AlIn3PAsSb2 (Amm2)

AlIn3PAsSb2 was modelled from Al4PAsSb2 (Amm2; itself made from AlP by substitution) by replacing 75% of the Al by In in an ordered pattern.

Method
We optimised the atoms and lattice with plane-wave r2SCAN in VASP, keeping the symmetry. For comparison we relaxed it with the hybrid HSE06 (VASP) and PBEsol (VASP).

Computing times, on virtual CPUs of a shared Intel Xeon server
Method | k-points | One run
r2SCAN (VASP) | 6×4×4 | 4.3 min on 1 CPU
PBEsol (VASP) | 6×4×4 | 2 min on 1 CPU
r2SCAN+rVV10 (VASP) | 6×4×4 | 7 min on 1 CPU
OFR2 (VASP) | 6×4×4 | 2.3 min on 1 CPU
HSE06 (VASP) | 4×2×2 | 4.5 min on 16 CPUs
One run is the wall time to compute the 8-atom cell from scratch, at fixed geometry with those k-points, plus any analysis of its bands, orbitals and charges, which differs between methods. Semilocal runs correct the energies, forces and stresses of HSE06 (VASP) for a coarse k-mesh, and a single run's time leaves them out.

Spin-orbit coupling is left out of the properties listed below, though the crystal holds Sb. The formation energy's elemental references include orthorhombic P. The HSE06 k-mesh is coarse, which can put its gap about 0.1 eV off.

Structure
The crystal is orthorhombic (Amm2). Its primitive cell in POSCAR format:
AlIn3PAsSb2
1.0
4.3459 0 0
0 4.3846 6.1851
0 -4.3846 6.1851
In Al P As Sb
3 1 1 1 2
Direct
0 0.0068 0.0068
0.5 0.4952 0.9831
0.5 0.9831 0.4952
0 0.5134 0.5134
0.5 0.6154 0.6154
0.5 0.1259 0.1259
0 0.6199 0.1402
0 0.1402 0.6199

Stability
At 0 K, PBEsol finds no imaginary vibration at the zone centre. Its r2SCAN energy of mixing from Al4PAsSb2 and In4PAsSb2 in the Amm2 structure is +20 meV/atom.

Properties
Property | Method and value
Band gap (eV) | r2SCAN gives 0.20, HSE06 gives 0.48, PBEsol gives 0.00
Formation energy (eV/atom) | r2SCAN gives −0.286, HSE06 gives −0.271, PBEsol gives −0.121
Volume per atom (Å³) | r2SCAN gives 29.46, HSE06 gives 29.34, PBEsol gives 29.14
Bulk modulus (GPa) | r2SCAN gives 55, PBEsol gives 53

The r2SCAN gap is so narrow that the bands may be crossed or inverted.